Relaxed structures: Sn

In pure Sn, every Sn atom was replaced by In or Sb. Each began in the structure of Sn, and the atoms and the lattice relaxed within its symmetry.

Sn (I4/mmm), relaxed in rVV10 (our DFT code):
{"group": "I4/mmm", "cell": {"a": 4.063, "c": 3.488}, "sites": [["Sn", "2a", 0, 0, 0]]}

Sn (I4/mmm), relaxed in PBE+D3(BJ) (CP2K):
{"group": "I4/mmm", "cell": {"a": 3.977, "c": 3.457}, "sites": [["Sn", "2b", 0, 0, 0.5]]}

In (I4/mmm), relaxed in r2SCAN (our DFT code) (doubtful: it relaxed to a cell whose proportions differ from the given one's by over 8%):
{"group": "I4/mmm", "cell": {"a": 3.981, "c": 3.351}, "sites": [["In", "2a", 0, 0, 0]]}

In (I4/mmm), relaxed in PBE+D3(BJ) (CP2K):
{"group": "I4/mmm", "cell": {"a": 3.879, "c": 3.535}, "sites": [["In", "2a", 0, 0, 0]]}

Sb (Im-3m), unstable to distortion according to a learned potential, relaxed in PBEsol (VASP):
{"group": "Im-3m", "cell": {"a": 3.725}, "sites": [["Sb", "2a", 0, 0, 0]]}

Sb (Im-3m), unstable to distortion according to a learned potential, relaxed in rVV10 (our DFT code):
{"group": "Im-3m", "cell": {"a": 3.846}, "sites": [["Sb", "2a", 0, 0, 0]]}

Sb (Im-3m), unstable to distortion according to a learned potential, relaxed in PBE+D3(BJ) (CP2K):
{"group": "Im-3m", "cell": {"a": 3.759}, "sites": [["Sb", "2a", 0, 0, 0]]}
